Relaxed structures: CoCuSn2

The amount of Zn in CoCuSn2 was varied, by putting it in place of one Co atom in cells of 36, 24 and 16 atoms. In each cell the atoms and the lattice relaxed.

Zn substituting for Co in CoCuSn2 (P-3m1), 11.1% Zn, relaxed in r2SCAN (VASP):
{"group": "R-3m", "cell": {"a": 12.101, "c": 15.196}, "sites": [["Co", "6c", 0, 0, 0.3331], ["Co", "18f", 0, 0.3352, 0], ["Cu", "3b", 0, 0, 0.5], ["Cu", "6c", 0, 0, 0.1638], ["Cu", "18g", 0, 0.3279, 0.5], ["Sn", "18h", 0.0965, 0.5483, 0.5865], ["Sn", "18h", 0.1106, 0.2212, 0.2572], ["Sn", "18h", 0.1107, 0.2214, 0.5926], ["Zn", "3a", 0, 0, 0]]}

Zn substituting for Co in CoCuSn2 (P-3m1), 11.1% Zn, relaxed in PBEsol (VASP):
{"group": "R-3m", "cell": {"a": 12.022, "c": 15.107}, "sites": [["Co", "6c", 0, 0, 0.3328], ["Co", "18f", 0, 0.3352, 0], ["Cu", "3b", 0, 0, 0.5], ["Cu", "6c", 0, 0, 0.1638], ["Cu", "18g", 0, 0.3278, 0.5], ["Sn", "18h", 0.0971, 0.5485, 0.5862], ["Sn", "18h", 0.1105, 0.221, 0.592], ["Sn", "18h", 0.1107, 0.2213, 0.2563], ["Zn", "3a", 0, 0, 0]]}

Zn substituting for Co in CoCuSn2 (P-3m1), 16.7% Zn, relaxed in r2SCAN (VASP):
{"group": "P-31m", "cell": {"a": 7.021, "c": 10.106}, "sites": [["Co", "1b", 0, 0, 0.5], ["Co", "2c", "1/3", "2/3", 0], ["Co", "2d", "1/3", "2/3", 0.5], ["Cu", "2e", 0, 0, 0.2469], ["Cu", "4h", "1/3", "2/3", 0.2542], ["Sn", "6k", 0, 0.3326, 0.3881], ["Sn", "6k", 0, 0.3542, 0.88], ["Zn", "1a", 0, 0, 0]]}

Zn substituting for Co in CoCuSn2 (P-3m1), 16.7% Zn, relaxed in PBEsol (VASP):
{"group": "P-31m", "cell": {"a": 6.975, "c": 10.049}, "sites": [["Co", "1b", 0, 0, 0.5], ["Co", "2c", "1/3", "2/3", 0], ["Co", "2d", "1/3", "2/3", 0.5], ["Cu", "2e", 0, 0, 0.2469], ["Cu", "4h", "1/3", "2/3", 0.2543], ["Sn", "6k", 0, 0.3323, 0.3871], ["Sn", "6k", 0, 0.3534, 0.8791], ["Zn", "1a", 0, 0, 0]]}

Zn substituting for Co in CoCuSn2 (P-3m1), 25% Zn, relaxed in r2SCAN (VASP):
{"group": "C2/m", "cell": {"a": 10.134, "b": 8.154, "c": 8.652, "beta": 125.8}, "sites": [["Co", "2b", 0, 0.5, 0], ["Co", "4f", 0.25, 0.25, 0.5], ["Cu", "4h", 0, 0.2568, 0.5], ["Cu", "4i", 0.2455, 0, 0.0046], ["Sn", "4i", 0.0529, 0.5, 0.332], ["Sn", "4i", 0.0581, 0, 0.3548], ["Sn", "8j", 0.2065, 0.2667, 0.1737], ["Zn", "2a", 0, 0, 0]]}

Zn substituting for Co in CoCuSn2 (P-3m1), 25% Zn, relaxed in PBEsol (VASP):
{"group": "C2/m", "cell": {"a": 10.071, "b": 8.103, "c": 8.599, "beta": 125.77}, "sites": [["Co", "2b", 0, 0.5, 0], ["Co", "4f", 0.25, 0.25, 0.5], ["Cu", "4h", 0, 0.2567, 0.5], ["Cu", "4i", 0.2458, 0, 0.0053], ["Sn", "4i", 0.0519, 0.5, 0.332], ["Sn", "4i", 0.0578, 0, 0.3543], ["Sn", "8j", 0.2072, 0.2667, 0.1736], ["Zn", "2a", 0, 0, 0]]}
